Crystal record: Au8In2SnPbSb4 (Cmmm)

This crystal was modelled from Au4InSnSb2 (Fmmm) by replacing 50% of the Sn by Pb in an ordered pattern.

The geometry is from r2SCAN (500 eV cutoff) under symmetry constraints. Values from the hybrid HSE06, PBEsol and the machine-learned potential PET-OMat-S follow a separate relaxation.

Computing times, on virtual CPUs of a shared AMD EPYC server
Method | k-points | One run
r2SCAN | 7×7×6 | 3.8 min on 2 CPUs
PBEsol | 7×7×6 | 2.3 min on 2 CPUs
r2SCAN+SOC | 7×7×6 | 1.8 min on 8 CPUs
HSE06 | 7×7×6 | 83 s on 16 CPUs
PET-OMat-S | n/a | under 1 s on 1 CPU
One run is the wall time to compute the 16-atom cell from scratch, at fixed geometry with those k-points, plus any analysis of its bands, orbitals and charges, which differs between methods.

HSE06 tends to make a metal's bands too wide and its moments too large, so a GGA is often nearer to measurement. The density of states is a broadened average over interpolated bands, and can be 20% or more from the value at the Fermi level itself. The k-mesh alone changes the proportions of a cell here by 3.0%, so axial ratios and single lattice constants are uncertain by about that much.

{"space_group": "Cmmm (No. 65)", "abc_angstrom": [8.129, 11.479, 8.013], "angles": [90, 90, 90], "sites": [["In", "2a", 0, 0, 0], ["In", "2c", 0, 0.5, 0.5], ["Pb", "2d", 0, 0, 0.5], ["Sn", "2b", 0, 0.5, 0], ["Sb", "8m", 0.25, 0.25, 0.2502], ["Au", "8o", 0.2555, 0, 0.2439], ["Au", "4j", 0, 0.2563, 0.5], ["Au", "4i", 0, 0.2499, 0]]}

At 0 K, PBEsol finds a vibration that is very soft or unstable.

Formation energy (eV/atom): r2SCAN gives −0.087, HSE06 gives −0.032, PBEsol gives −0.077, PET-OMat-S gives −0.086
Volume per atom (Å³): r2SCAN gives 23.37, HSE06 gives 23.41, PBEsol gives 22.78, PET-OMat-S gives 24.22
Bulk modulus (GPa): PET-OMat-S gives 65
Density of states within 0.4 eV of E_F (states/eV per atom): r2SCAN gives 0.41, HSE06 gives 0.38, PBEsol gives 0.43

It has no band gap in r2SCAN. It has none in HSE06 either.